Relaxed structures: HgNi

Biaxial strain was applied to HgNi in the (001) plane. Positive strain is tensile. The atoms and the rest of the lattice relaxed, so that the only stress is the imposed one.

HgNi (Pm-3m), relaxed in rev-vdW-DF2 (VASP):
{"group": "Pm-3m", "cell": {"a": 3.131}, "sites": [["Hg", "1b", 0.5, 0.5, 0.5], ["Ni", "1a", 0, 0, 0]]}

HgNi (Pm-3m), relaxed in vdW-DF2 (VASP):
{"group": "Pm-3m", "cell": {"a": 3.285}, "sites": [["Hg", "1b", 0.5, 0.5, 0.5], ["Ni", "1a", 0, 0, 0]]}

HgNi (Pm-3m), relaxed in HISS (our DFT code):
{"group": "Pm-3m", "cell": {"a": 3.101}, "sites": [["Hg", "1b", 0.5, 0.5, 0.5], ["Ni", "1a", 0, 0, 0]]}

HgNi (Pm-3m), relaxed in WC (SIESTA):
{"group": "Pm-3m", "cell": {"a": 3.077}, "sites": [["Hg", "1b", 0.5, 0.5, 0.5], ["Ni", "1a", 0, 0, 0]]}

HgNi (Pm-3m), -0.75% biaxial strain in the (001) plane, relaxed in r2SCAN (our DFT code):
{"group": "P4/mmm", "cell": {"a": 3.087, "c": 3.154}, "sites": [["Hg", "1d", 0.5, 0.5, 0.5], ["Ni", "1a", 0, 0, 0]]}

HgNi (Pm-3m), -0.75% biaxial strain in the (001) plane, relaxed in PBEsol (our DFT code):
{"group": "P4/mmm", "cell": {"a": 3.066, "c": 3.132}, "sites": [["Hg", "1d", 0.5, 0.5, 0.5], ["Ni", "1a", 0, 0, 0]]}

HgNi (Pm-3m), -0.75% biaxial strain in the (001) plane, relaxed in vdW-DF2 (VASP):
{"group": "P4/mmm", "cell": {"a": 3.26, "c": 3.331}, "sites": [["Hg", "1d", 0.5, 0.5, 0.5], ["Ni", "1a", 0, 0, 0]]}

HgNi (Pm-3m), -0.75% biaxial strain in the (001) plane, relaxed in HSE06 (our DFT code):
{"group": "P4/mmm", "cell": {"a": 3.089, "c": 3.164}, "sites": [["Hg", "1d", 0.5, 0.5, 0.5], ["Ni", "1a", 0, 0, 0]]}

HgNi (Pm-3m), -0.75% biaxial strain in the (001) plane, relaxed in HISS (our DFT code):
{"group": "P4/mmm", "cell": {"a": 3.078, "c": 3.153}, "sites": [["Hg", "1d", 0.5, 0.5, 0.5], ["Ni", "1a", 0, 0, 0]]}

HgNi (Pm-3m), -1.5% biaxial strain in the (001) plane, relaxed in r2SCAN (our DFT code):
{"group": "P4/mmm", "cell": {"a": 3.064, "c": 3.2}, "sites": [["Hg", "1d", 0.5, 0.5, 0.5], ["Ni", "1a", 0, 0, 0]]}

HgNi (Pm-3m), -1.5% biaxial strain in the (001) plane, relaxed in PBEsol (our DFT code):
{"group": "P4/mmm", "cell": {"a": 3.042, "c": 3.178}, "sites": [["Hg", "1d", 0.5, 0.5, 0.5], ["Ni", "1a", 0, 0, 0]]}

HgNi (Pm-3m), -1.5% biaxial strain in the (001) plane, relaxed in vdW-DF2 (VASP):
{"group": "P4/mmm", "cell": {"a": 3.235, "c": 3.379}, "sites": [["Hg", "1d", 0.5, 0.5, 0.5], ["Ni", "1a", 0, 0, 0]]}

HgNi (Pm-3m), -1.5% biaxial strain in the (001) plane, relaxed in HSE06 (our DFT code):
{"group": "P4/mmm", "cell": {"a": 3.065, "c": 3.209}, "sites": [["Hg", "1d", 0.5, 0.5, 0.5], ["Ni", "1a", 0, 0, 0]]}

HgNi (Pm-3m), -1.5% biaxial strain in the (001) plane, relaxed in HISS (our DFT code):
{"group": "P4/mmm", "cell": {"a": 3.054, "c": 3.197}, "sites": [["Hg", "1d", 0.5, 0.5, 0.5], ["Ni", "1a", 0, 0, 0]]}

HgNi (Pm-3m), -2.25% biaxial strain in the (001) plane, relaxed in r2SCAN (our DFT code):
{"group": "P4/mmm", "cell": {"a": 3.04, "c": 3.254}, "sites": [["Hg", "1d", 0.5, 0.5, 0.5], ["Ni", "1a", 0, 0, 0]]}

HgNi (Pm-3m), -2.25% biaxial strain in the (001) plane, relaxed in PBEsol (our DFT code):
{"group": "P4/mmm", "cell": {"a": 3.019, "c": 3.23}, "sites": [["Hg", "1d", 0.5, 0.5, 0.5], ["Ni", "1a", 0, 0, 0]]}

HgNi (Pm-3m), -2.25% biaxial strain in the (001) plane, relaxed in rev-vdW-DF2 (VASP):
{"group": "P4/mmm", "cell": {"a": 3.06, "c": 3.274}, "sites": [["Hg", "1d", 0.5, 0.5, 0.5], ["Ni", "1a", 0, 0, 0]]}

HgNi (Pm-3m), -2.25% biaxial strain in the (001) plane, relaxed in vdW-DF2 (VASP):
{"group": "P4/mmm", "cell": {"a": 3.211, "c": 3.434}, "sites": [["Hg", "1d", 0.5, 0.5, 0.5], ["Ni", "1a", 0, 0, 0]]}

HgNi (Pm-3m), -2.25% biaxial strain in the (001) plane, relaxed in HSE06 (our DFT code):
{"group": "P4/mmm", "cell": {"a": 3.042, "c": 3.254}, "sites": [["Hg", "1d", 0.5, 0.5, 0.5], ["Ni", "1a", 0, 0, 0]]}

HgNi (Pm-3m), -2.25% biaxial strain in the (001) plane, relaxed in HISS (our DFT code):
{"group": "P4/mmm", "cell": {"a": 3.031, "c": 3.239}, "sites": [["Hg", "1d", 0.5, 0.5, 0.5], ["Ni", "1a", 0, 0, 0]]}

HgNi (Pm-3m), -2.25% biaxial strain in the (001) plane, relaxed in WC (SIESTA):
{"group": "P4/mmm", "cell": {"a": 3.008, "c": 3.202}, "sites": [["Hg", "1d", 0.5, 0.5, 0.5], ["Ni", "1a", 0, 0, 0]]}

HgNi (Pm-3m), -2.25% biaxial strain in the (001) plane, other dimensions held, relaxed in r2SCAN (our DFT code):
{"group": "P4/mmm", "cell": {"a": 3.04, "c": 3.11}, "sites": [["Hg", "1d", 0.5, 0.5, 0.5], ["Ni", "1a", 0, 0, 0]]}

HgNi (Pm-3m), -2.25% biaxial strain in the (001) plane, other dimensions held, relaxed in PBEsol (our DFT code):
{"group": "P4/mmm", "cell": {"a": 3.019, "c": 3.089}, "sites": [["Hg", "1d", 0.5, 0.5, 0.5], ["Ni", "1a", 0, 0, 0]]}

HgNi (Pm-3m), -2.25% biaxial strain in the (001) plane, other dimensions held, relaxed in vdW-DF2 (VASP):
{"group": "P4/mmm", "cell": {"a": 3.211, "c": 3.285}, "sites": [["Hg", "1d", 0.5, 0.5, 0.5], ["Ni", "1a", 0, 0, 0]]}

HgNi (Pm-3m), -2.25% biaxial strain in the (001) plane, other dimensions held, relaxed in HSE06 (our DFT code):
{"group": "P4/mmm", "cell": {"a": 3.042, "c": 3.112}, "sites": [["Hg", "1d", 0.5, 0.5, 0.5], ["Ni", "1a", 0, 0, 0]]}

HgNi (Pm-3m), -2.25% biaxial strain in the (001) plane, other dimensions held, relaxed in HISS (our DFT code):
{"group": "P4/mmm", "cell": {"a": 3.031, "c": 3.101}, "sites": [["Hg", "1d", 0.5, 0.5, 0.5], ["Ni", "1a", 0, 0, 0]]}
